Relaxed structures: Li2ScTaS4

In Li2ScTaS4, a fraction x of the Ta atoms was replaced by Nb. Every composition used one cell of 16 atoms with 2 of these sites, and the atoms and the lattice relaxed.

Li2ScNbS4 (P2/m), relaxed in PBE (VASP):
{"group": "P2/m", "cell": {"a": 6.15, "b": 3.501, "c": 6.306, "beta": 90.24}, "sites": [["Li", "1c", 0, 0, 0.5], ["Li", "1h", 0.5, 0.5, 0.5], ["Nb", "1a", 0, 0, 0], ["S", "2m", 0.3268, 0, 0.2447], ["S", "2n", 0.1631, 0.5, 0.7573], ["Sc", "1e", 0.5, 0.5, 0]]}
